Relaxed structures: LuScNi2Sb2

Films of LuScNi2Sb2 with (11-20) faces were cut to different thicknesses. Each has the bulk's composition, and bare surfaces. Indices refer to the conventional cell of the ordered crystal (R3m). On the cubic axes of the simpler crystal in which Sc and Lu aren't told apart, (11-20) is of the type {110}. The in-plane lattice was held at the bulk's, and all atoms relaxed.

The (11-20) surface of LuScNi2Sb2 (R3m), 4.3 Å film, relaxed in PBEsol (VASP):
12
Lattice="7.4922 -0.0006 0 -2.4903 7.0557 0 0 0 15.1595" pbc="T T F"
Sb -1.235 3.535 6.424
Sb 1.297 7.014 6.404
Lu 1.28 1.74 6.53
Ni 6.18 0.91 6.668
Ni 1.238 4.44 6.66
Sc 3.751 5.291 6.676
Ni 2.483 0.912 8.499
Sc 4.996 1.763 8.484
Ni 4.935 4.438 8.492
Lu 0.035 5.268 8.629
Sb 0.01 0.007 8.735
Sb 2.542 3.486 8.756

The (11-20) surface of LuScNi2Sb2 (R3m), 6.5 Å film, relaxed in PBEsol (VASP):
18
Lattice="7.4922 -0.0006 0 -2.4903 7.0557 0 0 0 17.3191" pbc="T T F"
Sb 6.219 3.527 6.384
Sb 1.298 7.043 6.358
Lu 1.267 1.747 6.451
Ni 1.276 4.425 6.632
Sc 3.742 5.299 6.58
Ni 6.2 0.891 6.684
Ni 2.474 0.922 8.66
Sc 5.014 1.754 8.66
Sb 2.546 3.483 8.66
Ni 4.925 4.439 8.66
Lu 0.017 5.275 8.66
Sb -2.465 7.05 8.66
Ni 6.2 0.891 10.635
Ni 1.276 4.425 10.687
Sc 3.742 5.299 10.739
Lu 1.267 1.747 10.868
Sb 6.219 3.527 10.935
Sb 1.298 7.043 10.961

The (11-20) surface of LuScNi2Sb2 (R3m), 8.6 Å film, relaxed in PBEsol (VASP):
24
Lattice="7.4922 -0.0006 0 -2.4903 7.0557 0 0 0 19.4786" pbc="T T F"
Sb 6.21 3.532 6.397
Sb 1.29 7.05 6.359
Lu 1.257 1.751 6.492
Ni 1.271 4.431 6.634
Sc 3.741 5.302 6.609
Ni 6.186 0.898 6.699
Ni 2.513 0.901 8.642
Sc 5.007 1.756 8.639
Lu 0.02 5.278 8.628
Sb 2.548 3.503 8.651
Ni 4.954 4.417 8.671
Sb -2.485 7.041 8.665
Ni 6.199 0.889 10.807
Sb -1.24 3.513 10.813
Ni 1.268 4.429 10.836
Sc 3.762 5.284 10.84
Sb 1.303 7.031 10.827
Lu 1.266 1.75 10.85
Ni 2.517 0.903 12.845
Ni 4.941 4.426 12.779
Sc 4.986 1.774 12.87
Lu 0.012 5.278 12.987
Sb 7.455 0.004 13.082
Sb 2.535 3.522 13.12
